BiSbS2F2 (Pmn21)

BiSbS2F2 was derived from BiSF (Pnma) by replacing 50% of the Bi by Sb in an ordered pattern.

How was it computed?
Structure relaxed by r2SCAN+D3(BJ) in our DFT code. Relaxed separately: the hybrid HSE06+D3(BJ) (our DFT code) and rVV10 (our DFT code).

Computing times, on virtual CPUs of a shared AMD EPYC server
Method | k-points | One run
r2SCAN+D3(BJ) (our DFT code) | 4×7×3 | 63 s on 1 CPU
r2SCAN+D3(BJ) (VASP) | 4×7×3 | not given
rVV10 (our DFT code) | 4×7×3 | 52 s on 1 CPU
SCAN+rVV10 (VASP) | 4×7×3 | not given
r2SCAN+D3(BJ)-ATM+SOC (our DFT code) | 4×7×3 | 86 s on 2 CPUs
DD-RSH-CAM (VASP) | 2×4×2 | not given
HSE06+D3(BJ) (our DFT code) | 3×4×2 | 1.7 min on 1 CPU
One run is the wall time to compute the 12-atom cell from scratch, at fixed geometry with those k-points, plus any analysis of its bands, orbitals and charges, which differs between methods. One run of DD-RSH-CAM (VASP) leaves out the run for its permittivity. Semilocal runs correct the energies, forces and stresses of HSE06+D3(BJ) (our DFT code) for a coarse k-mesh, and a single run's time leaves them out.

Spin-orbit coupling is left out of the properties listed below, though the crystal holds Bi and Sb. The formation energy's elemental references include the S8 molecule. HSE06+D3(BJ) (our DFT code): In tests on layered crystals, this functional made a layer's own lattice about 1% too small, and put the layers about 3% too close. The HSE06+D3(BJ) k-mesh is coarse, which can put its gap about 0.05 eV off.

Where are the atoms?
The crystal is orthorhombic (Pmn21). Its primitive cell in POSCAR format:
BiSbS2F2
1.0
6.7599 0 0
0 3.8466 0
0 0 8.626
F S Sb Bi
4 4 2 2
Direct
0.644 0.25 0.9577
0.3568 0.75 0.0502
0.856 0.75 0.4577
0.1432 0.25 0.5502
0.5275 0.25 0.3296
0.4733 0.75 0.6723
0.9725 0.75 0.8296
0.0267 0.25 0.1723
0.7214 0.25 0.5741
0.7786 0.75 0.0741
0.2529 0.75 0.4161
0.2471 0.25 0.9161

What does the calculation predict?
Property | r2SCAN+D3(BJ) | HSE06+D3(BJ) | rVV10
Band gap (eV) | 1.92 | 2.37 | 1.53
Formation energy (eV/atom) | −1.356 | −1.292 | −1.348
Volume per atom (Å³) | 18.69 | 17.96 | 19.41
Harmonic-mean electron mass (m_e) | 0.484 | 0.480 | 0.500
Harmonic-mean hole mass (m_e) | 0.73 | 0.64 | 0.79

In r2SCAN+D3(BJ) the gap is indirect; the valence edge is mainly S p; the conduction edge is mainly Sb p and Bi p.

What is known of its stability?
At 0 K, r2SCAN+D3(BJ) finds it unstable, with imaginary vibration at the zone centre (down to 116i cm⁻¹).